Relaxed structures: GeSb2S4

Hydrostatic pressure was applied to GeSb2S4. The atoms and the lattice relaxed at each pressure.

GeSb2S4 (R3m), relaxed in rVV10 (our DFT code):
{"group": "R3m", "cell": {"a": 3.926, "c": 38.154}, "sites": [["Ge", "3a", 0, 0, 0.434], ["S", "3a", 0, 0, 0.1317], ["S", "3a", 0, 0, 0.2877], ["S", "3a", 0, 0, 0.7077], ["S", "3a", 0, 0, 0.8663], ["Sb", "3a", 0, 0, 0.0016], ["Sb", "3a", 0, 0, 0.5709]]}

GeSb2S4 (R3m), relaxed in LDA (Quantum ESPRESSO):
{"group": "R3m", "cell": {"a": 3.8, "c": 36.176}, "sites": [["Ge", "3a", 0, 0, 0.5678], ["S", "3a", 0, 0, 0.1365], ["S", "3a", 0, 0, 0.2882], ["S", "3a", 0, 0, 0.7121], ["S", "3a", 0, 0, 0.8687], ["Sb", "3a", 0, 0, 0.4298], ["Sb", "3a", 0, 0, 0.9968]]}

GeSb2S4 (R3m), relaxed in vdW-DF-C09 (SIESTA):
{"group": "R3m", "cell": {"a": 3.881, "c": 36.805}, "sites": [["Ge", "3a", 0, 0, 0.5672], ["S", "3a", 0, 0, 0.1367], ["S", "3a", 0, 0, 0.2889], ["S", "3a", 0, 0, 0.7123], ["S", "3a", 0, 0, 0.8677], ["Sb", "3a", 0, 0, 0.4299], ["Sb", "3a", 0, 0, 0.9974]]}

GeSb2S4 (R3m), at 1.5 GPa, relaxed in rVV10 (our DFT code):
{"group": "R3m", "cell": {"a": 3.899, "c": 37.329}, "sites": [["Ge", "3a", 0, 0, 0.4339], ["S", "3a", 0, 0, 0.1324], ["S", "3a", 0, 0, 0.2877], ["S", "3a", 0, 0, 0.7094], ["S", "3a", 0, 0, 0.8645], ["Sb", "3a", 0, 0, 0.0022], ["Sb", "3a", 0, 0, 0.5699]]}

GeSb2S4 (R3m), at 1.5 GPa, relaxed in r2SCAN+rVV10 (our DFT code):
{"group": "R3m", "cell": {"a": 3.813, "c": 37.299}, "sites": [["Ge", "3a", 0, 0, 0.5677], ["S", "3a", 0, 0, 0.1338], ["S", "3a", 0, 0, 0.2906], ["S", "3a", 0, 0, 0.712], ["S", "3a", 0, 0, 0.8699], ["Sb", "3a", 0, 0, 0.4285], ["Sb", "3a", 0, 0, 0.9975]]}

GeSb2S4 (R3m), at 1.5 GPa, relaxed in vdW-DF-C09 (SIESTA):
{"group": "R3m", "cell": {"a": 3.854, "c": 36.204}, "sites": [["Ge", "3a", 0, 0, 0.5671], ["S", "3a", 0, 0, 0.1382], ["S", "3a", 0, 0, 0.2875], ["S", "3a", 0, 0, 0.7124], ["S", "3a", 0, 0, 0.867], ["Sb", "3a", 0, 0, 0.4307], ["Sb", "3a", 0, 0, 0.997]]}

GeSb2S4 (R3m), at 3 GPa, relaxed in rVV10 (our DFT code):
{"group": "R3m", "cell": {"a": 3.874, "c": 36.747}, "sites": [["Ge", "3a", 0, 0, 0.4338], ["S", "3a", 0, 0, 0.1328], ["S", "3a", 0, 0, 0.2876], ["S", "3a", 0, 0, 0.7106], ["S", "3a", 0, 0, 0.8632], ["Sb", "3a", 0, 0, 0.0026], ["Sb", "3a", 0, 0, 0.5693]]}

GeSb2S4 (R3m), at 3 GPa, relaxed in r2SCAN+rVV10 (our DFT code):
{"group": "R3m", "cell": {"a": 3.792, "c": 36.614}, "sites": [["Ge", "3a", 0, 0, 0.4323], ["S", "3a", 0, 0, 0.1307], ["S", "3a", 0, 0, 0.2879], ["S", "3a", 0, 0, 0.7109], ["S", "3a", 0, 0, 0.8646], ["Sb", "3a", 0, 0, 0.0031], ["Sb", "3a", 0, 0, 0.5706]]}

GeSb2S4 (R3m), at 3 GPa, relaxed in vdW-DF-C09 (SIESTA):
{"group": "R3m", "cell": {"a": 3.828, "c": 35.784}, "sites": [["Ge", "3a", 0, 0, 0.4329], ["S", "3a", 0, 0, 0.1335], ["S", "3a", 0, 0, 0.2875], ["S", "3a", 0, 0, 0.7135], ["S", "3a", 0, 0, 0.8606], ["Sb", "3a", 0, 0, 0.0033], ["Sb", "3a", 0, 0, 0.5687]]}

GeSb2S4 (R3m), at 6 GPa, relaxed in rVV10 (our DFT code):
{"group": "R3m", "cell": {"a": 3.826, "c": 35.938}, "sites": [["Ge", "3a", 0, 0, 0.5664], ["S", "3a", 0, 0, 0.1386], ["S", "3a", 0, 0, 0.2876], ["S", "3a", 0, 0, 0.7125], ["S", "3a", 0, 0, 0.8666], ["Sb", "3a", 0, 0, 0.4315], ["Sb", "3a", 0, 0, 0.9968]]}

GeSb2S4 (R3m), at 6 GPa, relaxed in LDA (Quantum ESPRESSO):
{"group": "R3m", "cell": {"a": 3.704, "c": 34.706}, "sites": [["Ge", "3a", 0, 0, 0.5675], ["S", "3a", 0, 0, 0.1411], ["S", "3a", 0, 0, 0.2843], ["S", "3a", 0, 0, 0.7125], ["S", "3a", 0, 0, 0.8666], ["Sb", "3a", 0, 0, 0.4321], ["Sb", "3a", 0, 0, 0.9958]]}

GeSb2S4 (R3m), at 6 GPa, relaxed in r2SCAN+rVV10 (our DFT code):
{"group": "R3m", "cell": {"a": 3.748, "c": 35.747}, "sites": [["Ge", "3a", 0, 0, 0.5678], ["S", "3a", 0, 0, 0.1376], ["S", "3a", 0, 0, 0.287], ["S", "3a", 0, 0, 0.7123], ["S", "3a", 0, 0, 0.8685], ["Sb", "3a", 0, 0, 0.4305], ["Sb", "3a", 0, 0, 0.9963]]}

GeSb2S4 (R3m), at 6 GPa, relaxed in vdW-DF-C09 (SIESTA):
{"group": "R3m", "cell": {"a": 3.779, "c": 35.188}, "sites": [["Ge", "3a", 0, 0, 0.4329], ["S", "3a", 0, 0, 0.1341], ["S", "3a", 0, 0, 0.2873], ["S", "3a", 0, 0, 0.715], ["S", "3a", 0, 0, 0.8589], ["Sb", "3a", 0, 0, 0.0037], ["Sb", "3a", 0, 0, 0.568]]}
